Relaxed structures: YScN2

Films of YScN2 with (110) faces were cut to different thicknesses. Each has the bulk's composition, and bare surfaces. Indices refer to the conventional cell of the ordered crystal (P4/mmm). On the cubic axes of the simpler crystal in which Sc and Y aren't told apart, (110) is of the type {100}. The in-plane lattice was held at the bulk's, and all atoms relaxed.

The (110) surface of YScN2 (P4/mmm), 16.6 Å film, relaxed in PBE (Quantum ESPRESSO):
28
Lattice="4.7197 0 0 0 4.7342 0 0 0 27.2027" pbc="T T F"
Y 2.36 0 6.456
N 2.36 2.367 6.515
N 0 0 6.693
Sc 0 2.367 6.703
Sc 0 0 8.846
N 2.36 0 8.832
N 0 2.367 8.852
Y 2.36 2.367 8.871
Y 2.36 0 11.224
N 2.36 2.367 11.231
N 0 0 11.271
Sc 0 2.367 11.265
Sc 0 0 13.601
N 2.36 0 13.601
N 0 2.367 13.601
Y 2.36 2.367 13.601
N 0 0 15.932
Sc 0 2.367 15.937
Y 2.36 0 15.978
N 2.36 2.367 15.972
Y 2.36 2.367 18.332
Sc 0 0 18.356
N 2.36 0 18.371
N 0 2.367 18.351
N 0 0 20.509
Sc 0 2.367 20.499
Y 2.36 0 20.746
N 2.36 2.367 20.687

The (110) surface of YScN2 (P4/mmm), 21.3 Å film, relaxed in PBE (Quantum ESPRESSO):
36
Lattice="4.7197 0 0 0 4.7342 0 0 0 31.9369" pbc="T T F"
Y 2.36 0 6.451
N 2.36 2.367 6.51
N 0 0 6.691
Sc 0 2.367 6.7
Sc 0 0 8.839
N 2.36 0 8.83
N 0 2.367 8.844
Y 2.36 2.367 8.869
Y 2.36 0 11.22
N 2.36 2.367 11.227
N 0 0 11.281
Sc 0 2.367 11.273
Sc 0 0 13.589
N 2.36 0 13.599
N 0 2.367 13.586
Y 2.36 2.367 13.604
N 0 0 15.968
Y 2.36 0 15.968
Sc 0 2.367 15.968
N 2.36 2.367 15.968
Sc 0 0 18.348
N 2.36 0 18.338
Y 2.36 2.367 18.333
N 0 2.367 18.351
N 0 0 20.656
Y 2.36 0 20.717
Sc 0 2.367 20.664
N 2.36 2.367 20.71
Sc 0 0 23.098
N 2.36 0 23.107
N 0 2.367 23.093
Y 2.36 2.367 23.068
N 0 0 25.246
Sc 0 2.367 25.237
N 2.36 2.367 25.427
Y 2.36 0 25.486
